Relaxed structures: Si2GeO6

In Si2GeO6, every Ge atom was replaced by Ti or Sn. Each began in the structure of Si2GeO6, and the atoms and the lattice relaxed within its symmetry.

SnSi2O6 (C2), held on the lattice of Si2GeO6, relaxed in PBEsol (VASP):
{"group": "C2", "cell": {"a": 8.666, "b": 4.931, "c": 5.511, "beta": 90.65}, "sites": [["O", "4c", 0.0495, 0.6872, 0.733], ["O", "4c", 0.1633, 0.2157, 0.1183], ["O", "4c", 0.2196, 0.0965, 0.579], ["Si", "4c", 0.2212, 0.776, 0.652], ["Sn", "2a", 0, 0.4492, 0]]}
